TaCoC (Pmma)

The starting structure is that of TaRuB (Pmma), with Ru replaced by Co, and B replaced by C.

Method
VASP relaxed the atoms and the lattice in PBE, with PBE PAW potentials (C, Co, Ta_pv), a 520 eV cutoff, Gaussian smearing of 0.1 eV and 3×9×4 k-points along the computed cell's own vectors. The spins are collinear and spin–orbit coupling is left out, so no moment has an orbital part. An atom's moment is the part within a sphere round it, so the atoms' moments needn't add up to the cell's. In a test, a search of spin orders like the one below ended with antiparallel spins for three in four known antiferromagnets, and with parallel ones for seven in eight ferromagnets.

Computing times, on virtual CPUs of a shared server
Method | k-points | Work | Runs | Total CPU time
PBE (VASP) | 3×9×4 | 1 cell of 18 atoms, relaxed | 6 | 2.9 h
A total includes any relaxation, mostly from another method's geometry, and further runs for band edges, spin states, other properties or references, whose cells and meshes can differ.

A machine-learned potential finds that the relaxed structure, once disturbed, distorts and gains about 173 meV per atom or more. The PBE formation energy is against the pure elements, each relaxed by the same method, and has no fitted corrections. In a test on known compounds, such values lay typically 0.05 eV per atom from measured enthalpies, and over 0.18 in one case of ten. It doesn't show whether the crystal is stable against other compounds.

Results
Net spin moment of the 18-atom cell: PBE gives 2.06 μB
Formation energy: PBE gives −0.105 eV/atom
Volume: PBE gives 11.01 Å³ per atom

In PBE the state given has parallel spins, and no gap or one of under 0.1 eV. Its spins started with sizes of 2.5 μB on Co. The crystal was first relaxed from a start with parallel spins, and two other patterns of signs were then tried at that geometry. The first state is the one given. The nearest other had antiparallel spins that cancel, and lay 8 meV per atom of Co above it. So small a difference leaves the true order open. The relaxation kept the symmetry of the atoms and their starting spins. Any distortions of under 0.02 Å were then averaged out.

Structure
The crystal is orthorhombic (Pmma). Its 18-atom cell in POSCAR format:
TaCoC
1.0
10.4851 0 0
0 2.9897 0
0 0 6.3205
C Co Ta
6 6 6
Direct
0.0961 0.5 0.1386
0.9039 0.5 0.8614
0.4039 0.5 0.1386
0.5961 0.5 0.8614
0.25 0 0.5661
0.75 0 0.4339
0.1308 0.5 0.4581
0.8692 0.5 0.5419
0.3692 0.5 0.4581
0.6308 0.5 0.5419
0.25 0.5 0.7788
0.75 0.5 0.2212
0.9573 0 0.2229
0.0427 0 0.7771
0.5427 0 0.2229
0.4573 0 0.7771
0.25 0 0.1459
0.75 0 0.8541

Spin moments in μB, in the same order of atoms:
PBE: 0.00 0.00 0.00 0.00 0.00 0.00 0.50 0.50 0.50 0.50 −0.04 −0.04 0.03 0.03 0.03 0.03 0.01 0.01